Relaxed structures: PtNi5Al6

One point defect at a time was put into PtNi5Al6: Al vacancy (site 3 of 3); Ni-on-Pt antisite. The perfect cell has 48 atoms. Its lattice was held, and the atoms relaxed.

A neutral Al vacancy (site 3 of 3) in PtNi5Al6 (P4/mmm), 48-atom cell, relaxed in r2SCAN:
{"group": "I4mm", "cell": {"a": 5.752, "c": 35.356}, "sites": [["Al", "2a", 0, 0, 0.0386], ["Al", "2a", 0, 0, 0.1202], ["Al", "2a", 0, 0, 0.2017], ["Al", "2a", 0, 0, 0.2992], ["Al", "2a", 0, 0, 0.3805], ["Al", "2a", 0, 0, 0.5387], ["Al", "2a", 0, 0, 0.6202], ["Al", "2a", 0, 0, 0.7016], ["Al", "2a", 0, 0, 0.7991], ["Al", "2a", 0, 0, 0.8807], ["Al", "2a", 0, 0, 0.9596], ["Al", "4b", 0, 0.5, 0.0393], ["Al", "4b", 0, 0.5, 0.1203], ["Al", "4b", 0, 0.5, 0.2017], ["Al", "4b", 0, 0.5, 0.2991], ["Al", "4b", 0, 0.5, 0.38], ["Al", "4b", 0, 0.5, 0.4597], ["Ni", "8c", 0.2476, 0.2476, 0.4206], ["Ni", "8c", 0.2478, 0.2478, 0.499], ["Ni", "8c", 0.2495, 0.2495, 0.8398], ["Ni", "8c", 0.2497, 0.2497, 0.0793], ["Ni", "8c", 0.25, 0.25, 0.1611], ["Pt", "8c", 0.25, 0.25, 0.2502]]}

A neutral Al vacancy (site 3 of 3) in PtNi5Al6 (P4/mmm), 48-atom cell, relaxed in PBEsol:
{"group": "I4mm", "cell": {"a": 5.745, "c": 35.361}, "sites": [["Al", "2a", 0, 0, 0.0385], ["Al", "2a", 0, 0, 0.1202], ["Al", "2a", 0, 0, 0.2017], ["Al", "2a", 0, 0, 0.2992], ["Al", "2a", 0, 0, 0.3807], ["Al", "2a", 0, 0, 0.5386], ["Al", "2a", 0, 0, 0.6202], ["Al", "2a", 0, 0, 0.7017], ["Al", "2a", 0, 0, 0.7991], ["Al", "2a", 0, 0, 0.8808], ["Al", "2a", 0, 0, 0.9596], ["Al", "4b", 0, 0.5, 0.0392], ["Al", "4b", 0, 0.5, 0.1203], ["Al", "4b", 0, 0.5, 0.2017], ["Al", "4b", 0, 0.5, 0.299], ["Al", "4b", 0, 0.5, 0.38], ["Al", "4b", 0, 0.5, 0.4597], ["Ni", "8c", 0.2472, 0.2472, 0.4206], ["Ni", "8c", 0.2473, 0.2473, 0.4989], ["Ni", "8c", 0.2495, 0.2495, 0.8398], ["Ni", "8c", 0.2496, 0.2496, 0.0793], ["Ni", "8c", 0.25, 0.25, 0.1612], ["Pt", "8c", 0.25, 0.25, 0.2502]]}

A neutral Ni-on-Pt antisite in PtNi5Al6 (P4/mmm), 48-atom cell, relaxed in r2SCAN:
{"group": "I4/mmm", "cell": {"a": 5.752, "c": 35.356}, "sites": [["Al", "16m", 0.2448, 0.2448, 0.0467], ["Al", "16m", 0.2488, 0.2488, 0.372], ["Al", "16m", 0.2499, 0.2499, 0.2093], ["Ni", "2a", 0, 0, 0], ["Ni", "4d", 0, 0.5, 0.25], ["Ni", "4e", 0, 0, 0.0879], ["Ni", "4e", 0, 0, 0.1685], ["Ni", "4e", 0, 0, 0.2499], ["Ni", "4e", 0, 0, 0.3309], ["Ni", "4e", 0, 0, 0.4139], ["Ni", "8g", 0, 0.5, 0.0875], ["Ni", "8g", 0, 0.5, 0.1689], ["Pt", "2b", 0, 0, 0.5], ["Pt", "4c", 0, 0.5, 0]]}

A neutral Ni-on-Pt antisite in PtNi5Al6 (P4/mmm), 48-atom cell, relaxed in PBEsol:
{"group": "I4/mmm", "cell": {"a": 5.745, "c": 35.361}, "sites": [["Al", "16m", 0.2447, 0.2447, 0.0466], ["Al", "16m", 0.2487, 0.2487, 0.372], ["Al", "16m", 0.2498, 0.2498, 0.2093], ["Ni", "2a", 0, 0, 0], ["Ni", "4d", 0, 0.5, 0.25], ["Ni", "4e", 0, 0, 0.0879], ["Ni", "4e", 0, 0, 0.1684], ["Ni", "4e", 0, 0, 0.2499], ["Ni", "4e", 0, 0, 0.331], ["Ni", "4e", 0, 0, 0.414], ["Ni", "8g", 0, 0.5, 0.0874], ["Ni", "8g", 0, 0.5, 0.1688], ["Pt", "2b", 0, 0, 0.5], ["Pt", "4c", 0, 0.5, 0]]}
